Relaxed structures: NaSn2As2

In NaSn2As2, one As atom in 14 was replaced by Si, Ge or Pb. All runs used one cell of 35 atoms, in which the atoms and the lattice relaxed.

NaSn2As2 (R-3m), relaxed in PBE (GPAW):
{"group": "R-3m", "cell": {"a": 4.06, "c": 28.054}, "sites": [["As", "6c", 0, 0, 0.4068], ["Na", "3a", 0, 0, 0], ["Sn", "6c", 0, 0, 0.2109]]}

Si substituting for As in NaSn2As2 (R-3m), 1 in 14, relaxed in PBE (GPAW):
{"group": "R3", "cell": {"a": 10.779, "c": 27.859}, "sites": [["As", "3a", 0, 0, 0.5525], ["As", "9b", 0.043, 0.8093, 0.2169], ["As", "9b", 0.0444, 0.8083, 0.4038], ["As", "9b", 0.143, 0.4293, 0.548], ["As", "9b", 0.1432, 0.4323, 0.7364], ["Na", "3a", 0, 0, 0.1436], ["Na", "9b", 0.0481, 0.8105, 0.8081], ["Na", "9b", 0.1437, 0.4284, 0.144], ["Si", "3a", 0, 0, 0.7273], ["Sn", "3a", 0, 0, 0.3541], ["Sn", "3a", 0, 0, 0.9306], ["Sn", "9b", 0.0441, 0.8068, 0.02], ["Sn", "9b", 0.049, 0.8049, 0.5984], ["Sn", "9b", 0.1366, 0.4202, 0.3555], ["Sn", "9b", 0.1369, 0.4269, 0.9328]]}

Ge substituting for As in NaSn2As2 (R-3m), 1 in 14, relaxed in PBE (GPAW):
{"group": "R3", "cell": {"a": 10.797, "c": 27.846}, "sites": [["As", "3a", 0, 0, 0.5527], ["As", "9b", 0.0433, 0.8098, 0.2171], ["As", "9b", 0.0434, 0.8075, 0.4038], ["As", "9b", 0.1422, 0.433, 0.7365], ["As", "9b", 0.1435, 0.4296, 0.5479], ["Ge", "3a", 0, 0, 0.7276], ["Na", "3a", 0, 0, 0.1436], ["Na", "9b", 0.0495, 0.8074, 0.8086], ["Na", "9b", 0.1435, 0.4295, 0.144], ["Sn", "3a", 0, 0, 0.3542], ["Sn", "3a", 0, 0, 0.9307], ["Sn", "9b", 0.0421, 0.8061, 0.02], ["Sn", "9b", 0.0491, 0.8048, 0.5984], ["Sn", "9b", 0.1326, 0.4148, 0.3547], ["Sn", "9b", 0.1364, 0.4263, 0.9328]]}

Pb substituting for As in NaSn2As2 (R-3m), 1 in 14, relaxed in PBE (GPAW):
{"group": "R3", "cell": {"a": 10.889, "c": 27.829}, "sites": [["As", "3a", 0, 0, 0.9814], ["As", "9b", 0.0392, 0.8045, 0.8324], ["As", "9b", 0.0468, 0.811, 0.6467], ["As", "9b", 0.1395, 0.4362, 0.1659], ["As", "9b", 0.1456, 0.4309, 0.9761], ["Na", "3a", 0, 0, 0.5732], ["Na", "9b", 0.0534, 0.7973, 0.2393], ["Na", "9b", 0.1423, 0.4347, 0.5725], ["Pb", "3a", 0, 0, 0.153], ["Sn", "3a", 0, 0, 0.3596], ["Sn", "3a", 0, 0, 0.7829], ["Sn", "9b", 0.0349, 0.8039, 0.4486], ["Sn", "9b", 0.0511, 0.8074, 0.0277], ["Sn", "9b", 0.1127, 0.3887, 0.7805], ["Sn", "9b", 0.1377, 0.4234, 0.3602]]}
